Relaxed structures: LaGaSe2

One point defect at a time was put into LaGaSe2: Ga vacancy; La vacancy; H interstitial. The perfect cell has 32 atoms. Its lattice was held, and the atoms relaxed.

LaGaSe2 (Pmn21), relaxed in r2SCAN+D3(BJ):
{"group": "Pmn2_1", "cell": {"a": 4.298, "b": 7.777, "c": 5.883}, "sites": [["Ga", "2a", 0, 0.6933, 0.1173], ["La", "2a", 0, 0.2068, 0.9989], ["Se", "2a", 0, 0.0761, 0.499], ["Se", "2a", 0, 0.5666, 0.7349]]}

A neutral Ga vacancy in LaGaSe2 (Pmn21), 32-atom cell, relaxed in r2SCAN:
31
Lattice="0 7.8276 5.9148 0 -7.8276 5.9148 8.6651 0 5.9148" pbc="T T T"
Se 0 0.552 2.925
La 2.139 -1.67 2.966
Se 2.131 3.416 4.496
Ga 0 -2.603 5.206
Ga 4.322 -2.209 5.321
La 0 -6.352 5.859
Se 2.21 -0.583 5.921
Se 6.396 -0.586 5.881
La 0 1.665 5.856
La 4.285 1.669 5.928
Se 0 -3.372 7.534
Se 4.367 -3.38 7.49
Se 0 4.362 7.481
Se 4.298 4.447 7.49
Ga 1.966 2.584 8.137
Ga 2.147 -5.535 8.256
Ga 6.518 2.292 8.256
Se 4.222 -7.248 8.872
La 6.526 -1.67 8.881
La 2.243 -1.609 8.864
Se 0 0.474 8.852
Se 4.443 0.58 8.872
Se 6.534 3.416 10.411
Se 6.552 -4.476 10.473
Se 2.114 3.352 10.473
Ga 4.343 -2.209 11.235
Se 2.269 -0.586 11.796
Se 6.455 -0.583 11.836
La 4.38 1.669 11.842
Ga 6.699 2.584 14.052
La 6.422 -1.609 14.779

A neutral Ga vacancy in LaGaSe2 (Pmn21), 32-atom cell, relaxed in PBEsol:
31
Lattice="0 7.6762 5.8279 0 -7.6762 5.8279 8.5563 0 5.8279" pbc="T T T"
La 2.11 -1.607 2.91
Se 0 0.567 2.9
Se 2.135 3.38 4.474
Ga 0 -2.465 5.126
Ga 4.27 -2.323 5.155
La 0 -6.212 5.799
Se 2.133 -0.586 5.837
Se 6.353 -0.599 5.81
La 0 1.633 5.777
La 4.247 1.58 5.837
Se 4.303 -3.358 7.404
Se 0 -3.338 7.443
Se 0 4.295 7.356
Se 4.253 4.318 7.404
Ga 1.99 2.533 8.016
Ga 2.14 -5.324 8.072
Ga 6.417 2.352 8.072
Se 4.233 -7.102 8.743
La 6.446 -1.607 8.738
Se 0 0.512 8.726
Se 4.323 0.575 8.743
La 2.201 -1.562 8.752
Se 6.422 3.38 10.302
Se 6.435 -4.362 10.352
Se 2.121 3.314 10.352
Ga 4.286 -2.323 10.983
Se 2.203 -0.599 11.638
Se 6.424 -0.586 11.665
La 4.309 1.58 11.665
Ga 6.566 2.533 13.844
La 6.356 -1.562 14.58

A neutral Ga vacancy in LaGaSe2 (Pmn21), 32-atom cell, relaxed in r2SCAN+D3(BJ):
31
Lattice="0 7.7769 5.883 0 -7.7769 5.883 8.5959 0 5.883" pbc="T T T"
La 2.12 -1.655 2.948
Se 0 0.561 2.914
Se 2.115 3.408 4.476
Ga 0 -2.563 5.18
Ga 4.285 -2.227 5.278
La 0 -6.305 5.834
La 0 1.654 5.829
Se 2.178 -0.592 5.892
Se 6.354 -0.596 5.856
La 4.252 1.647 5.895
Se 0 4.34 7.43
Se 0 -3.36 7.493
Se 4.327 -3.372 7.453
Se 4.269 4.405 7.453
Ga 1.966 2.569 8.088
Ga 2.136 -5.477 8.2
Ga 6.46 2.3 8.2
Se 4.2 -7.195 8.827
La 6.476 -1.655 8.831
La 2.219 -1.597 8.825
Se 0 0.487 8.807
Se 4.396 0.582 8.827
Se 6.489 -4.44 10.417
Se 2.107 3.337 10.417
Se 6.481 3.408 10.359
Ga 4.311 -2.227 11.161
Se 2.242 -0.596 11.739
Se 6.418 -0.592 11.775
La 4.344 1.647 11.778
Ga 6.63 2.569 13.971
La 6.377 -1.597 14.708

A neutral La vacancy in LaGaSe2 (Pmn21), 32-atom cell, relaxed in r2SCAN:
31
Lattice="0 7.8276 5.9148 0 -7.8276 5.9148 8.6651 0 5.9148" pbc="T T T"
La 2.111 -1.607 2.945
Se 0 0.566 2.966
Se 2.076 3.385 4.455
Ga 0 -2.998 4.956
Ga 0 5.066 5.068
Ga 4.363 -1.945 5.806
Se 2.332 -0.599 5.868
Se 6.344 -0.614 5.886
La 0 1.6 5.857
La 4.386 1.775 5.93
Se 0 -3.404 7.414
Se 0 4.45 7.432
Se 4.29 -3.361 7.68
Se 4.375 4.466 7.68
Ga 1.807 -5.438 7.947
Ga 6.858 2.389 7.947
Ga 2.118 2.256 8.214
Se 0 0.578 8.762
Se 4.417 -7.269 8.893
La 2.078 -1.605 8.879
La 6.554 -1.607 8.859
Se 4.248 0.559 8.893
Se 6.477 -4.362 10.363
Se 6.589 3.385 10.369
Se 2.188 3.465 10.363
Ga 4.302 -1.945 11.72
Se 2.322 -0.614 11.801
Se 6.333 -0.599 11.782
La 4.279 1.775 11.845
Ga 6.547 2.256 14.129
La 6.587 -1.605 14.794

A neutral La vacancy in LaGaSe2 (Pmn21), 32-atom cell, relaxed in PBEsol:
31
Lattice="0 7.6762 5.8279 0 -7.6762 5.8279 8.5563 0 5.8279" pbc="T T T"
La 2.109 -1.542 2.891
Se 0 0.561 2.923
Se 2.078 3.337 4.405
Ga 0 -2.776 4.933
Ga 0 5.047 5.017
Ga 4.275 -2.114 5.579
Se 2.276 -0.6 5.797
Se 6.23 -0.644 5.79
La 0 1.55 5.779
La 4.301 1.696 5.832
Se 0 -3.329 7.349
Se 0 4.338 7.373
Se 4.229 -3.36 7.599
Se 4.327 4.316 7.599
Ga 1.826 -5.345 7.804
Ga 6.731 2.332 7.804
Ga 2.103 2.293 8.066
La 2.065 -1.551 8.744
La 6.447 -1.542 8.719
Se 0 0.61 8.702
Se 4.328 -7.111 8.761
Se 4.229 0.565 8.761
Se 6.479 3.337 10.233
Se 6.318 -4.197 10.256
Se 2.238 3.479 10.256
Ga 4.281 -2.114 11.407
Se 2.326 -0.644 11.618
Se 6.28 -0.6 11.625
La 4.255 1.696 11.66
Ga 6.453 2.293 13.894
La 6.491 -1.551 14.572

A neutral La vacancy in LaGaSe2 (Pmn21), 32-atom cell, relaxed in r2SCAN+D3(BJ):
31
Lattice="0 7.7769 5.883 0 -7.7769 5.883 8.5959 0 5.883" pbc="T T T"
La 2.096 -1.593 2.93
Se 0 0.573 2.941
Se 2.069 3.368 4.427
Ga 0 -2.966 4.929
Ga 0 5.04 5.042
Ga 4.339 -1.956 5.754
Se 2.311 -0.603 5.842
La 0 1.581 5.828
Se 6.313 -0.604 5.856
La 4.349 1.759 5.9
Se 0 -3.383 7.373
Se 0 4.411 7.395
Se 4.26 -3.351 7.642
Se 4.336 4.426 7.642
Ga 1.796 -5.403 7.893
Ga 6.8 2.374 7.893
Ga 2.098 2.25 8.167
Se 0 0.59 8.742
Se 4.373 -7.216 8.849
La 2.065 -1.591 8.832
La 6.5 -1.593 8.812
Se 4.223 0.561 8.849
Se 6.427 -4.333 10.314
Se 2.169 3.444 10.314
Se 6.527 3.368 10.31
Ga 4.257 -1.956 11.637
Se 2.283 -0.604 11.739
Se 6.285 -0.603 11.725
La 4.247 1.759 11.783
Ga 6.498 2.25 14.05
La 6.531 -1.591 14.715

A neutral H interstitial in LaGaSe2 (Pmn21), 32-atom cell, relaxed in r2SCAN:
33
Lattice="0 7.8276 5.9148 0 -7.8276 5.9148 8.6651 0 5.9148" pbc="T T T"
La 2.096 -1.709 2.986
Se 2.095 3.332 4.551
Ga 4.313 -2.429 5.271
Se 2.266 -0.657 5.931
La 4.291 1.622 5.917
Se 6.471 -0.613 5.955
Se 4.285 -3.425 7.517
Se 4.254 4.403 7.517
Ga 2.116 -5.549 8.245
Ga 2.139 2.314 8.226
Ga 6.422 2.279 8.245
Se 4.246 -7.291 8.887
La 2.113 -1.688 8.945
La 6.442 -1.709 8.901
Se 4.292 0.536 8.887
Se 8.602 0.553 8.905
H 8.602 -2.22 10.2
Se 6.416 -4.476 10.45
Se 2.122 3.352 10.45
Se 6.443 3.332 10.466
Ga 4.225 -2.429 11.185
Ga 8.602 5.511 11.221
Ga 8.602 -1.65 11.735
La 8.602 -6.161 11.832
Se 6.273 -0.657 11.846
La 4.247 1.622 11.832
Se 2.067 -0.613 11.87
La 8.602 1.596 11.863
Se 8.602 -3.364 13.417
Se 8.602 4.412 13.426
Ga 6.399 2.314 14.141
Se 8.602 0.533 14.799
La 6.425 -1.688 14.86

A neutral H interstitial in LaGaSe2 (Pmn21), 32-atom cell, relaxed in PBEsol:
33
Lattice="0 7.6762 5.8279 0 -7.6762 5.8279 8.5563 0 5.8279" pbc="T T T"
La 2.062 -1.647 2.95
Se 2.066 3.305 4.517
Ga 4.244 -2.468 5.134
La 4.241 1.57 5.834
Se 2.238 -0.645 5.865
Se 6.385 -0.606 5.882
Se 4.226 -3.38 7.435
Se 4.206 4.296 7.435
Ga 2.097 -5.369 8.079
Ga 2.113 2.327 8.066
Ga 6.335 2.307 8.079
Se 4.192 -7.141 8.767
La 2.087 -1.62 8.817
La 6.369 -1.647 8.778
Se 4.239 0.535 8.767
Se 8.494 0.556 8.789
H 8.494 -2.229 9.98
Se 6.342 -4.356 10.329
Se 2.09 3.32 10.329
Se 6.365 3.305 10.345
Ga 4.187 -2.468 10.962
Ga 8.494 5.344 11.013
Ga 8.494 -1.665 11.54
La 8.494 -6.076 11.668
Se 2.046 -0.606 11.71
Se 6.193 -0.645 11.693
La 8.494 1.54 11.697
La 4.19 1.57 11.662
Se 8.494 -3.349 13.261
Se 8.494 4.291 13.255
Ga 6.318 2.327 13.894
La 6.344 -1.62 14.645
Se 8.494 0.532 14.595

A neutral H interstitial in LaGaSe2 (Pmn21), 32-atom cell, relaxed in r2SCAN+D3(BJ):
33
Lattice="0 7.7769 5.883 0 -7.7769 5.883 8.5959 0 5.883" pbc="T T T"
La 2.08 -1.69 2.973
Se 2.078 3.322 4.531
Ga 4.275 -2.443 5.225
Se 2.251 -0.657 5.905
Se 6.419 -0.615 5.928
La 4.258 1.605 5.889
Se 4.248 -3.411 7.478
Se 4.222 4.366 7.478
Ga 2.102 -5.493 8.192
Ga 2.121 2.318 8.172
Ga 6.368 2.284 8.192
Se 4.213 -7.235 8.843
Se 4.258 0.542 8.843
La 2.095 -1.668 8.898
La 6.39 -1.69 8.855
Se 8.533 0.556 8.862
H 8.533 -2.218 10.136
Se 6.367 -4.434 10.397
Se 2.104 3.343 10.397
Se 6.393 3.322 10.414
Ga 4.195 -2.443 11.108
Ga 8.533 5.46 11.153
Ga 8.533 -1.654 11.669
La 8.533 -6.128 11.775
Se 6.219 -0.657 11.788
Se 2.051 -0.615 11.811
La 4.212 1.605 11.772
La 8.533 1.576 11.804
Se 8.533 -3.358 13.351
Se 8.533 4.372 13.356
Ga 6.349 2.318 14.055
Se 8.533 0.54 14.726
La 6.375 -1.668 14.781
